Relaxed structures: Ta5Ru3

In Ta5Ru3, every Ta atom was replaced by Mo or W. Each began in the structure of Ta5Ru3, and the atoms and the lattice relaxed within its symmetry.

Ta5Ru3 (Cmmm), relaxed in PBEsol (our DFT code):
{"group": "Cmmm", "cell": {"a": 6.359, "b": 8.939, "c": 4.472}, "sites": [["Ru", "2b", 0, 0.5, 0], ["Ru", "4j", 0, 0.2549, 0.5], ["Ta", "2a", 0, 0, 0], ["Ta", "4e", 0.25, 0.25, 0], ["Ta", "4h", 0.2491, 0.5, 0.5]]}

Ta5Ru3 (Cmmm), relaxed in SCAN (VASP):
{"group": "Cmmm", "cell": {"a": 6.339, "b": 8.937, "c": 4.465}, "sites": [["Ru", "2b", 0, 0.5, 0], ["Ru", "4j", 0, 0.256, 0.5], ["Ta", "2a", 0, 0, 0], ["Ta", "4e", 0.25, 0.25, 0], ["Ta", "4h", 0.2497, 0.5, 0.5]]}

Ta5Ru3 (Cmmm), relaxed in SCAN+rVV10 (VASP):
{"group": "Cmmm", "cell": {"a": 6.339, "b": 8.942, "c": 4.469}, "sites": [["Ru", "2b", 0, 0.5, 0], ["Ru", "4j", 0, 0.2572, 0.5], ["Ta", "2a", 0, 0, 0], ["Ta", "4e", 0.25, 0.25, 0], ["Ta", "4h", 0.2494, 0, 0.5]]}

Ta5Ru3 (Cmmm), relaxed in HSE06 (our DFT code):
{"group": "Cmmm", "cell": {"a": 6.362, "b": 8.984, "c": 4.494}, "sites": [["Ru", "2b", 0, 0.5, 0], ["Ru", "4j", 0, 0.2549, 0.5], ["Ta", "2a", 0, 0, 0], ["Ta", "4e", 0.25, 0.25, 0], ["Ta", "4h", 0.2494, 0.5, 0.5]]}

Ta5Ru3 (Cmmm), relaxed in optB88-vdW (CP2K):
{"group": "Cmmm", "cell": {"a": 6.421, "b": 9.016, "c": 4.511}, "sites": [["Ru", "2b", 0, 0.5, 0], ["Ru", "4j", 0, 0.2551, 0.5], ["Ta", "2a", 0, 0, 0], ["Ta", "4e", 0.25, 0.25, 0], ["Ta", "4h", 0.2491, 0.5, 0.5]]}

Mo5Ru3 (Cmmm), unstable to distortion according to a learned potential, relaxed in PBEsol (our DFT code):
{"group": "Cmmm", "cell": {"a": 6.545, "b": 8.545, "c": 4.212}, "sites": [["Mo", "2a", 0, 0, 0], ["Mo", "4e", 0.25, 0.25, 0], ["Mo", "4h", 0.2303, 0, 0.5], ["Ru", "2b", 0, 0.5, 0], ["Ru", "4j", 0, 0.2812, 0.5]]}

Mo5Ru3 (Cmmm), unstable to distortion according to a learned potential, relaxed in SCAN+rVV10 (VASP):
{"group": "Cmmm", "cell": {"a": 6.481, "b": 8.633, "c": 4.244}, "sites": [["Mo", "2a", 0, 0, 0], ["Mo", "4e", 0.25, 0.25, 0], ["Mo", "4h", 0.2325, 0, 0.5], ["Ru", "2b", 0, 0.5, 0], ["Ru", "4j", 0, 0.2811, 0.5]]}

Mo5Ru3 (Cmmm), unstable to distortion according to a learned potential, relaxed in HSE06 (our DFT code):
{"group": "Cmmm", "cell": {"a": 6.328, "b": 8.711, "c": 4.278}, "sites": [["Mo", "2a", 0, 0, 0], ["Mo", "4e", 0.25, 0.25, 0], ["Mo", "4h", 0.2274, 0, 0.5], ["Ru", "2b", 0, 0.5, 0], ["Ru", "4j", 0, 0.2848, 0.5]]}

Mo5Ru3 (Cmmm), unstable to distortion according to a learned potential, relaxed in optB88-vdW (CP2K):
{"group": "Cmmm", "cell": {"a": 6.582, "b": 8.675, "c": 4.274}, "sites": [["Mo", "2a", 0, 0, 0], ["Mo", "4e", 0.25, 0.25, 0], ["Mo", "4h", 0.2295, 0, 0.5], ["Ru", "2b", 0, 0.5, 0], ["Ru", "4j", 0, 0.2835, 0.5]]}

W5Ru3 (Cmmm), relaxed in PBEsol (our DFT code):
{"group": "Cmmm", "cell": {"a": 6.626, "b": 8.439, "c": 4.274}, "sites": [["Ru", "2b", 0, 0.5, 0], ["Ru", "4h", 0.2171, 0, 0.5], ["W", "2a", 0, 0, 0], ["W", "4e", 0.25, 0.25, 0], ["W", "4j", 0, 0.2863, 0.5]]}

W5Ru3 (Cmmm), relaxed in SCAN (VASP):
{"group": "Cmmm", "cell": {"a": 6.595, "b": 8.403, "c": 4.25}, "sites": [["Ru", "2b", 0, 0.5, 0], ["Ru", "4h", 0.2167, 0, 0.5], ["W", "2a", 0, 0, 0], ["W", "4e", 0.25, 0.25, 0], ["W", "4j", 0, 0.2894, 0.5]]}

W5Ru3 (Cmmm), relaxed in SCAN+rVV10 (VASP):
{"group": "Cmmm", "cell": {"a": 6.621, "b": 8.435, "c": 4.268}, "sites": [["Ru", "2b", 0, 0.5, 0], ["Ru", "4h", 0.217, 0, 0.5], ["W", "2a", 0, 0, 0], ["W", "4e", 0.25, 0.25, 0], ["W", "4j", 0, 0.2874, 0.5]]}

W5Ru3 (Cmmm), relaxed in HSE06 (our DFT code):
{"group": "Cmmm", "cell": {"a": 6.64, "b": 8.439, "c": 4.283}, "sites": [["Ru", "2b", 0, 0.5, 0], ["Ru", "4h", 0.2163, 0, 0.5], ["W", "2a", 0, 0, 0], ["W", "4e", 0.25, 0.25, 0], ["W", "4j", 0, 0.2908, 0.5]]}

W5Ru3 (Cmmm), relaxed in optB88-vdW (CP2K):
{"group": "Cmmm", "cell": {"a": 6.692, "b": 8.523, "c": 4.313}, "sites": [["Ru", "2b", 0, 0.5, 0], ["Ru", "4h", 0.2167, 0, 0.5], ["W", "2a", 0, 0, 0], ["W", "4e", 0.25, 0.25, 0], ["W", "4j", 0, 0.2871, 0.5]]}

Mo5Ru3 (Cmmm), held on the lattice of Ta5Ru3, relaxed in r2SCAN (our DFT code):
{"group": "Cmmm", "cell": {"a": 6.383, "b": 8.992, "c": 4.501}, "sites": [["Mo", "2a", 0, 0, 0], ["Mo", "4e", 0.25, 0.25, 0], ["Mo", "4h", 0.2283, 0, 0.5], ["Ru", "2b", 0, 0.5, 0], ["Ru", "4j", 0, 0.2897, 0.5]]}

Mo5Ru3 (Cmmm), held on the lattice of Ta5Ru3, relaxed in PBEsol (our DFT code):
{"group": "Cmmm", "cell": {"a": 6.359, "b": 8.939, "c": 4.472}, "sites": [["Mo", "2a", 0, 0, 0], ["Mo", "4e", 0.25, 0.25, 0], ["Mo", "4h", 0.2272, 0, 0.5], ["Ru", "2b", 0, 0.5, 0], ["Ru", "4j", 0, 0.289, 0.5]]}

Mo5Ru3 (Cmmm), held on the lattice of Ta5Ru3, relaxed in SCAN+rVV10 (VASP):
{"group": "Cmmm", "cell": {"a": 6.338, "b": 8.942, "c": 4.469}, "sites": [["Mo", "2a", 0, 0, 0], ["Mo", "4e", 0.25, 0.25, 0], ["Mo", "4h", 0.2298, 0, 0.5], ["Ru", "2b", 0, 0.5, 0], ["Ru", "4j", 0, 0.2887, 0.5]]}

Mo5Ru3 (Cmmm), held on the lattice of Ta5Ru3, relaxed in HSE06 (our DFT code):
{"group": "Cmmm", "cell": {"a": 6.363, "b": 8.982, "c": 4.493}, "sites": [["Mo", "2a", 0, 0, 0], ["Mo", "4e", 0.25, 0.25, 0], ["Mo", "4h", 0.2285, 0, 0.5], ["Ru", "2b", 0, 0.5, 0], ["Ru", "4j", 0, 0.2915, 0.5]]}

Mo5Ru3 (Cmmm), held on the lattice of Ta5Ru3, relaxed in optB88-vdW (CP2K):
{"group": "Cmmm", "cell": {"a": 6.421, "b": 9.016, "c": 4.511}, "sites": [["Mo", "2a", 0, 0, 0], ["Mo", "4e", 0.25, 0.25, 0], ["Mo", "4h", 0.2266, 0, 0.5], ["Ru", "2b", 0, 0.5, 0], ["Ru", "4j", 0, 0.2905, 0.5]]}
